Relaxed structures: Ta2WMoP4

In Ta2WMoP4, one P atom in 12 (next to 1 Mo, 4 Ta and 1 W) was replaced by O, As or Te. All runs used one cell of 24 atoms, in which the atoms and the lattice relaxed.

O substituting for P (next to 1 Mo, 4 Ta and 1 W) in Ta2WMoP4 (Amm2), 1 in 12, relaxed in r2SCAN:
24
Lattice="-3.2364 6.4744 0.0441 3.2425 3.2782 5.6731 3.2439 3.2029 -5.6303" pbc="T T T"
W 3.245 3.241 -5.594
Ta 1.608 3.231 -2.823
Ta 1.682 6.467 -2.779
Ta 1.703 9.67 -2.73
O 3.235 7.723 -2.008
P -0.009 4.85 -1.826
P 3.263 4.791 -1.836
P 0.023 8.088 -1.788
Mo -0.003 3.257 0.046
W 3.248 6.521 -0.044
W 0.007 6.488 0.076
Mo 0.021 9.713 0.095
Mo 3.24 9.812 0.149
P 1.649 4.903 0.937
P 4.843 4.926 0.947
P 4.83 8.137 0.938
P 1.625 1.632 0.957
P -1.617 4.89 0.961
P 1.664 8.108 0.957
Ta 1.571 3.275 2.855
Ta 1.573 6.496 2.882
Ta 1.618 9.744 2.884
P 3.216 4.9 3.845
P 0.004 8.129 3.898

O substituting for P (next to 1 Mo, 4 Ta and 1 W) in Ta2WMoP4 (Amm2), 1 in 12, relaxed in PBEsol:
24
Lattice="-3.2091 6.4696 0.0445 3.2144 3.2761 5.6215 3.2184 3.2007 -5.5805" pbc="T T T"
W 3.218 3.238 -5.547
Ta 1.594 3.23 -2.799
Ta 1.667 6.462 -2.752
Ta 1.697 9.657 -2.698
O 3.211 7.715 -1.989
P -0.011 4.844 -1.809
P 3.24 4.784 -1.822
P 0.02 8.084 -1.774
W 3.223 6.523 -0.055
Mo 0.001 3.255 0.043
W 0.005 6.483 0.074
Mo 0.019 9.704 0.092
Mo 3.211 9.804 0.134
P 1.641 4.899 0.927
P 4.798 4.917 0.936
P 4.79 8.136 0.931
P 1.611 1.631 0.955
P -1.606 4.881 0.953
P 1.651 8.104 0.955
Ta 1.56 3.278 2.832
Ta 1.554 6.487 2.865
Ta 1.603 9.741 2.859
P 3.194 4.901 3.811
P 0.002 8.13 3.86

As substituting for P (next to 1 Mo, 4 Ta and 1 W) in Ta2WMoP4 (Amm2), 1 in 12, relaxed in r2SCAN:
24
Lattice="-3.2816 6.5134 -0.0007 3.2823 3.2564 5.6969 3.282 3.2575 -5.6974" pbc="T T T"
W -0.001 9.767 -5.683
Ta 1.64 3.258 -2.856
Ta 1.606 6.496 -2.881
Ta 1.606 9.796 -2.882
P 0.001 4.886 -1.863
P 3.274 4.903 -1.867
P -0.002 8.146 -1.872
As 3.282 8.145 -1.874
Mo -0.003 3.255 0.012
Mo 3.283 3.26 0.014
W 0.004 6.514 0.012
W 3.281 6.491 0.056
Mo 3.285 9.793 0.055
P -1.637 4.898 0.917
P 1.637 4.882 0.918
P 4.924 4.889 0.93
P -1.64 8.137 0.894
P 1.64 8.142 0.914
P 4.925 8.132 0.915
Ta 1.675 3.231 2.816
Ta 1.678 6.531 2.816
Ta 1.643 9.768 2.84
P 3.285 4.879 3.826
P 0.008 8.126 3.83

As substituting for P (next to 1 Mo, 4 Ta and 1 W) in Ta2WMoP4 (Amm2), 1 in 12, relaxed in PBEsol:
24
Lattice="-3.2526 6.506 -0.0006 3.2533 3.2529 5.6466 3.2531 3.2538 -5.6471" pbc="T T T"
W -0.001 9.756 -5.636
Ta 1.593 6.489 -2.853
Ta 1.592 9.787 -2.856
Ta 1.625 3.255 -2.83
P 3.245 4.897 -1.85
P -0.001 8.139 -1.856
As 3.253 8.137 -1.858
P 0.001 4.879 -1.847
Mo -0.004 3.252 0.009
Mo 3.255 3.257 0.011
W 0.005 6.507 0.009
W 3.252 6.482 0.053
Mo 3.256 9.783 0.052
P 1.627 1.626 0.886
P -1.622 4.889 0.911
P 1.622 4.872 0.912
P 4.88 4.88 0.925
P 1.627 8.137 0.907
P 4.881 8.126 0.908
Ta 1.66 3.226 2.794
Ta 1.663 6.524 2.792
Ta 1.629 9.757 2.819
P 3.255 4.875 3.791
P 0.008 8.114 3.796

Te substituting for P (next to 1 Mo, 4 Ta and 1 W) in Ta2WMoP4 (Amm2), 1 in 12, relaxed in r2SCAN:
24
Lattice="-3.2987 6.5477 -0.002 3.3018 3.2737 5.7521 3.3018 3.2771 -5.7541" pbc="T T T"
W -0.003 9.816 -5.743
Ta 1.549 6.504 -2.953
Ta 1.547 9.895 -2.962
Ta 1.648 3.281 -2.878
P 0.003 4.914 -1.865
P 3.282 4.963 -1.882
P -0.011 8.196 -1.895
Te 3.303 8.192 -1.889
Mo -0.012 3.271 0.009
Mo 3.308 3.284 0.011
W 0.015 6.551 0.009
W 3.301 6.494 0.137
Mo 3.306 9.878 0.132
P -1.64 4.945 0.92
P 1.641 4.888 0.922
P -1.647 8.18 0.859
P 1.64 8.195 0.931
P 4.966 8.164 0.933
P 4.955 4.916 0.965
Ta 1.752 3.205 2.793
Ta 1.76 6.596 2.802
Ta 1.658 9.815 2.871
P 3.316 4.895 3.858
P 0.022 8.142 3.869

Te substituting for P (next to 1 Mo, 4 Ta and 1 W) in Ta2WMoP4 (Amm2), 1 in 12, relaxed in PBEsol:
24
Lattice="-3.2695 6.5387 -0.0017 3.2727 3.2694 5.7003 3.2725 3.2723 -5.7019" pbc="T T T"
Ta 1.537 6.496 -2.924
Ta 1.536 9.884 -2.934
Ta 1.634 3.278 -2.85
P 3.251 4.957 -1.864
P -0.009 8.187 -1.879
Te 3.273 8.182 -1.872
P 0.003 4.905 -1.846
Mo -0.014 3.266 0.007
Mo 3.281 3.281 0.007
W 0.017 6.543 0.007
W 3.268 13.07 0.005
W 3.272 6.482 0.132
Mo 3.278 9.867 0.128
P -1.633 8.173 0.848
P -1.623 4.936 0.914
P 1.625 4.876 0.916
P 1.628 8.189 0.923
P 4.92 8.155 0.924
P 1.642 11.445 0.96
Ta 1.734 3.199 2.771
Ta 1.742 6.586 2.777
Ta 1.643 9.8 2.85
P 3.286 4.89 3.823
P 0.023 8.125 3.835
